Hexagonal YTlSSe from first principles

The starting structure is a calculated one from the Open Quantum Materials Database.

Method
Our DFT code relaxed the cell in r2SCAN, with our DFT code's soft PAW datasets, plane waves to 500 eV, Gaussian smearing of 0.02 eV. A copy was also relaxed with the hybrid HSE06 (our DFT code) and PBEsol (our DFT code).

Computing times, on virtual CPUs of a shared AMD EPYC server
Method | k-points | One run
r2SCAN (our DFT code) | 7×7×2 | 70 s on 1 CPU
PBEsol (our DFT code) | 7×7×2 | 30 s on 1 CPU
GLLB-SC (GPAW) | 7×7×2 | not given
LC-ωPBE (our DFT code) | 4×4×1 | 60 s on 1 CPU
HSE06 (our DFT code) | 4×4×1 | 42 s on 1 CPU
One run is the wall time to compute the 8-atom cell from scratch, at fixed geometry with those k-points, plus any analysis of its bands, orbitals and charges, which differs between methods. Semilocal runs correct the energies, forces and stresses of LC-ωPBE (our DFT code) and HSE06 (our DFT code) for a coarse k-mesh, and a single run's time leaves them out.

Spin-orbit coupling is left out of the properties listed below, though the crystal holds Tl. The formation energy's elemental references include the S8 molecule. The HSE06 k-mesh is coarse, which can put its gap about 0.05 eV off.

Structure
The crystal is hexagonal (P-6m2). Its primitive cell in fractional coordinates:
a, b, c = 4.083, 4.083, 15.307 Å; α, β, γ = 90°, 90°, 120°
S 0.3333 0.6667 0.1473
S 0.3333 0.6667 0.8527
Se 0 0 0.3485
Se 0 0 0.6515
Y 0.6667 0.3333 0.2422
Y 0.6667 0.3333 0.7578
Tl 0 0 0
Tl 0.3333 0.6667 0.5

Properties
Property | r2SCAN | HSE06 | PBEsol
Band gap (eV) | 1.58 | 1.85 | 1.14
Formation energy (eV/atom) | −1.686 | −1.622 | −1.443
Volume per atom (Å³) | 27.62 | 27.67 | 26.34
Mean static permittivity | 22.0 | n/a | 22.3
Bulk modulus (GPa) | n/a | 44 | 48
Harmonic-mean electron mass (m_e) | 0.508 | n/a | n/a

In r2SCAN the gap is indirect; the valence edge is mainly Se p, S p and Tl s. LC-ωPBE typically makes a semiconductor's gap 4.5 eV too wide. The hybrid LC-ωPBE in our DFT code disagrees on the band gap, giving 5.91 eV. GLLB-SC in the program GPAW disagrees on the band gap, giving 2.59 eV.

Stability
At 0 K, r2SCAN finds no imaginary vibration at the zone centre.